Relaxed structures: InGaAl4N6

In InGaAl4N6, one N atom in 24 (site 1 of 6) was replaced by C or O. All runs used one cell of 48 atoms, in which the atoms and the lattice relaxed.

InGaAl4N6 (Cm), relaxed in r2SCAN+rVV10:
{"group": "Cm", "cell": {"a": 16.615, "b": 3.174, "c": 5.137, "beta": 90.3}, "sites": [["Al", "2a", 0.1154, 0, 0.9949], ["Al", "2a", 0.227, 0, 0.5024], ["Al", "2a", 0.2768, 0.5, 0.0017], ["Al", "2a", 0.3836, 0.5, 0.5017], ["Ga", "2a", 0.4411, 0, 0.999], ["In", "2a", 0.0547, 0.5, 0.4988], ["N", "2a", 0.0574, 0.5, 0.0815], ["N", "2a", 0.1244, 0, 0.6359], ["N", "2a", 0.2238, 0, 0.127], ["N", "2a", 0.2779, 0.5, 0.6268], ["N", "2a", 0.3853, 0.5, 0.1305], ["N", "2a", 0.4327, 0, 0.6197]]}

C substituting for N (site 1 of 6) in InGaAl4N6 (Cm), 1 in 24, spin-polarized, relaxed in r2SCAN:
48
Lattice="-6.3902 0.028 5.1508 -6.3825 -0.0329 -5.1413 4.7865 -8.3439 -0.0528" pbc="T T T"
Al -4.789 -6.417 -2.607
Al -1.602 -6.41 -2.611
Al -6.381 -3.805 -2.596
In -7.981 -0.934 -2.565
In -4.799 -0.922 -2.575
Al -3.206 -3.756 -2.522
N -3.194 -7.234 -2.007
N -0.009 -7.232 -2.001
N -1.61 -4.641 -1.954
N -4.788 -4.649 -1.945
N -6.385 -2.096 -1.882
N -3.195 -2.05 -1.851
Ga -3.188 -7.345 -0.053
Al -7.931 -4.652 -0.053
Ga -6.385 -7.359 -0.048
Ga -0.014 -7.379 -0.048
Ga 3.191 -7.352 -0.047
Al 1.541 -4.661 -0.045
Al -4.78 -4.62 -0.002
Al -1.61 -4.616 -0.007
Al -9.567 -1.852 0.011
Al -6.387 -1.938 -0.029
Al -3.193 -1.917 -0.007
Al 0.001 -1.933 -0.034
N -4.796 -0.969 0.435
N -1.593 -0.957 0.428
N -11.186 -0.94 0.426
N -7.961 -0.925 0.426
N 1.571 -6.46 0.628
N -7.969 -6.448 0.634
N -4.787 -6.432 0.629
N -1.599 -6.427 0.624
C -9.579 -3.774 0.569
N -6.36 -3.742 0.625
N -3.195 -3.73 0.646
N -0.03 -3.739 0.619
Al -4.8 -6.396 2.54
Al -1.595 -6.395 2.533
Al -6.398 -3.774 2.551
Al -3.197 -3.791 2.594
In -7.982 -0.891 2.579
In -4.792 -0.908 2.583
N -3.196 -7.198 3.148
N 0.001 -7.209 3.141
N -4.817 -4.634 3.173
N -1.575 -4.635 3.162
N -6.393 -2.064 3.264
N -3.192 -2.073 3.3

C substituting for N (site 1 of 6) in InGaAl4N6 (Cm), 1 in 24, spin-polarized, relaxed in PBEsol:
48
Lattice="-6.3981 0.0287 5.1555 -6.3904 -0.0348 -5.1459 4.7917 -8.3406 -0.055" pbc="T T T"
Al -4.795 -6.419 -2.613
Al -1.605 -6.412 -2.616
Al -6.388 -3.806 -2.6
In -7.988 -0.933 -2.57
In -4.803 -0.925 -2.582
Al -3.21 -3.76 -2.539
N -3.199 -7.237 -2.009
N -0.01 -7.237 -2.004
N -1.61 -4.642 -1.954
N -4.795 -4.65 -1.945
N -6.392 -2.091 -1.884
N -3.199 -2.049 -1.853
Ga -6.393 -7.356 -0.05
Ga -0.014 -7.376 -0.051
Ga -3.192 -7.343 -0.055
Al -7.947 -4.644 -0.052
Ga 3.194 -7.349 -0.049
Al 1.548 -4.653 -0.045
Al -4.785 -4.618 -0.002
Al -1.613 -4.613 -0.007
Al -9.579 -1.854 0.014
Al -6.396 -1.934 -0.025
Al -3.197 -1.915 -0.002
Al 0.002 -1.928 -0.03
N -4.802 -0.966 0.439
N -1.595 -0.953 0.432
N -11.2 -0.936 0.429
N -7.97 -0.921 0.429
N 1.573 -6.461 0.624
N -7.981 -6.449 0.63
N -4.794 -6.434 0.626
N -1.601 -6.428 0.62
C -9.592 -3.767 0.572
N -6.368 -3.741 0.625
N -3.199 -3.729 0.648
N -0.03 -3.737 0.619
Al -4.807 -6.399 2.54
Al -1.597 -6.398 2.533
Al -6.408 -3.773 2.552
Al -3.201 -3.792 2.598
In -7.994 -0.893 2.577
In -4.801 -0.907 2.582
N 0.001 -7.212 3.143
N -3.2 -7.201 3.15
N -4.824 -4.633 3.173
N -1.577 -4.633 3.163
N -6.402 -2.058 3.267
N -3.196 -2.064 3.295

C substituting for N (site 1 of 6) in InGaAl4N6 (Cm), 1 in 24, spin-polarized, relaxed in r2SCAN+rVV10:
48
Lattice="-6.3797 0.0291 5.1419 -6.3725 -0.0335 -5.133 4.7792 -8.3317 -0.0539" pbc="T T T"
Al -4.781 -6.408 -2.604
Al -1.6 -6.401 -2.607
Al -6.371 -3.8 -2.594
In -7.968 -0.931 -2.561
In -4.792 -0.919 -2.571
Al -3.2 -3.751 -2.519
N -3.189 -7.223 -2.005
N -0.009 -7.221 -1.998
N -1.607 -4.635 -1.951
N -4.779 -4.643 -1.943
N -6.374 -2.093 -1.88
N -3.19 -2.047 -1.849
Ga -3.182 -7.334 -0.054
Al -7.917 -4.645 -0.054
Ga -0.014 -7.369 -0.049
Ga -6.374 -7.348 -0.049
Ga 3.187 -7.342 -0.047
Al 1.538 -4.654 -0.047
Al -4.772 -4.612 -0.003
Al -1.608 -4.609 -0.008
Al -6.377 -1.935 -0.029
Al -3.188 -1.914 -0.006
Al 0.001 -1.93 -0.034
Al -9.553 -1.849 0.012
N -4.789 -0.967 0.433
N -1.59 -0.955 0.427
N -11.169 -0.937 0.424
N -7.948 -0.923 0.424
N 1.569 -6.452 0.626
N -7.956 -6.439 0.631
N -4.779 -6.423 0.626
N -1.596 -6.418 0.621
C -9.563 -3.767 0.566
N -6.349 -3.737 0.623
N -3.19 -3.724 0.645
N -0.029 -3.733 0.617
Al -4.792 -6.386 2.534
Al -1.592 -6.386 2.527
Al -6.388 -3.767 2.546
Al -3.191 -3.786 2.589
In -7.968 -0.887 2.574
In -4.784 -0.905 2.579
N -3.19 -7.186 3.142
N 0.002 -7.198 3.134
N -4.81 -4.627 3.166
N -1.572 -4.628 3.156
N -6.383 -2.06 3.258
N -3.187 -2.07 3.294

O substituting for N (site 1 of 6) in InGaAl4N6 (Cm), 1 in 24, relaxed in r2SCAN:
48
Lattice="-6.3656 0.0181 5.1618 -6.3654 -0.0177 -5.1617 4.7744 -8.351 -0.0289" pbc="T T T"
Al -4.773 -6.426 -2.588
Al -1.593 -6.421 -2.587
Al -6.366 -3.793 -2.584
In -7.969 -0.923 -2.598
In -4.787 -0.909 -2.579
Al -3.183 -3.808 -2.507
N -3.182 -7.226 -1.977
N 0.002 -7.215 -1.978
N -4.773 -4.648 -1.952
N -1.593 -4.646 -1.952
N -6.374 -2.092 -1.89
N -3.184 -2.09 -1.91
Al -3.182 -1.922 -0.05
Ga -6.365 -7.367 -0.028
Ga -3.18 -7.363 -0.027
Ga -0.001 -7.371 -0.027
Ga 3.182 -7.373 -0.034
Al -7.899 -4.659 -0.034
Al 1.533 -4.66 -0.035
Al -4.772 -4.627 -0.005
Al -1.592 -4.628 -0.005
Al -9.548 -1.856 -0.046
Al -6.366 -1.923 -0.045
Al 0.001 -1.923 -0.046
N -11.14 -0.967 0.421
N -7.957 -0.968 0.42
N -4.773 -0.963 0.398
N -1.591 -0.963 0.398
N -6.376 -3.737 0.641
N -3.182 -3.734 0.636
N 0.012 -3.736 0.641
N -7.969 -6.416 0.66
N -4.775 -6.423 0.656
N -1.587 -6.423 0.657
N 1.603 -6.415 0.658
O -9.548 -3.745 0.653
Al -4.773 -6.402 2.567
Al -1.591 -6.404 2.568
Al -6.364 -3.774 2.578
Al -3.182 -3.785 2.571
In -7.946 -0.894 2.58
In -4.762 -0.905 2.563
N -3.183 -7.202 3.18
N -0.001 -7.206 3.185
N -4.77 -4.629 3.225
N -1.595 -4.631 3.225
N -6.357 -2.073 3.272
N -3.183 -2.1 3.306

O substituting for N (site 1 of 6) in InGaAl4N6 (Cm), 1 in 24, relaxed in PBEsol:
48
Lattice="-6.3756 0.0178 5.1682 -6.3754 -0.0172 -5.168 4.782 -8.3457 -0.0283" pbc="T T T"
Al -4.78 -6.426 -2.593
Al -1.596 -6.422 -2.592
Al -6.376 -3.791 -2.588
In -7.979 -0.924 -2.603
In -4.793 -0.909 -2.587
Al -3.188 -3.805 -2.512
N -3.187 -7.229 -1.978
N 0.002 -7.217 -1.978
N -4.782 -4.645 -1.954
N -1.594 -4.643 -1.953
N -6.382 -2.084 -1.892
N -3.189 -2.08 -1.911
Ga -6.375 -7.362 -0.028
Ga -3.185 -7.359 -0.027
Ga -0.001 -7.366 -0.026
Ga 3.187 -7.369 -0.033
Al -7.913 -4.654 -0.034
Al 1.537 -4.655 -0.035
Al -4.78 -4.624 -0.006
Al -1.595 -4.624 -0.006
Al -9.563 -1.853 -0.041
Al -6.375 -1.917 -0.04
Al -3.187 -1.916 -0.044
Al -0.001 -1.917 -0.04
N -11.159 -0.961 0.427
N -7.968 -0.962 0.425
N -4.78 -0.957 0.407
N -1.594 -0.957 0.407
N -6.385 -3.733 0.642
N -3.187 -3.731 0.636
N 0.01 -3.733 0.642
N -7.981 -6.417 0.659
N -4.783 -6.424 0.654
N -1.59 -6.424 0.655
N 1.606 -6.417 0.658
O -9.563 -3.741 0.654
Al -4.78 -6.403 2.568
Al -1.593 -6.405 2.57
Al -6.374 -3.772 2.58
Al -3.187 -3.782 2.571
In -7.959 -0.895 2.579
In -4.772 -0.906 2.565
N -3.188 -7.204 3.186
N -0.001 -7.209 3.19
N -4.777 -4.625 3.227
N -1.598 -4.627 3.228
N -6.369 -2.065 3.276
N -3.188 -2.09 3.307

O substituting for N (site 1 of 6) in InGaAl4N6 (Cm), 1 in 24, relaxed in r2SCAN+rVV10:
48
Lattice="-6.3548 0.0189 5.1531 -6.3547 -0.0185 -5.1529 4.7663 -8.3383 -0.0302" pbc="T T T"
Al -4.765 -6.417 -2.584
Al -1.59 -6.412 -2.584
Al -6.355 -3.788 -2.581
In -7.956 -0.922 -2.594
In -4.779 -0.906 -2.574
Al -3.178 -3.803 -2.506
N -3.176 -7.216 -1.973
N 0.002 -7.203 -1.974
N -4.765 -4.642 -1.95
N -1.59 -4.639 -1.949
N -6.364 -2.089 -1.887
N -3.179 -2.087 -1.909
Al -3.177 -1.919 -0.051
Ga -6.354 -7.356 -0.028
Ga -3.175 -7.353 -0.027
Ga 0 -7.36 -0.027
Ga 3.176 -7.363 -0.034
Al -7.887 -4.652 -0.035
Al 1.532 -4.652 -0.035
Al -4.764 -4.62 -0.007
Al -1.59 -4.62 -0.006
Al -9.532 -1.854 -0.043
Al -6.356 -1.92 -0.045
Al 0.001 -1.92 -0.045
N -11.122 -0.964 0.421
N -7.943 -0.966 0.419
N -4.765 -0.961 0.396
N -1.589 -0.961 0.396
N -6.366 -3.731 0.639
N -3.177 -3.728 0.634
N 0.012 -3.73 0.639
N -7.956 -6.407 0.658
N -4.768 -6.414 0.653
N -1.585 -6.414 0.655
N 1.601 -6.406 0.657
O -9.532 -3.74 0.652
Al -4.765 -6.392 2.561
Al -1.588 -6.395 2.563
Al -6.353 -3.768 2.572
Al -3.177 -3.779 2.565
In -7.932 -0.89 2.576
In -4.753 -0.902 2.558
N -3.178 -7.19 3.175
N -0.002 -7.195 3.18
N -4.761 -4.622 3.218
N -1.593 -4.623 3.219
N -6.346 -2.069 3.265
N -3.178 -2.097 3.301
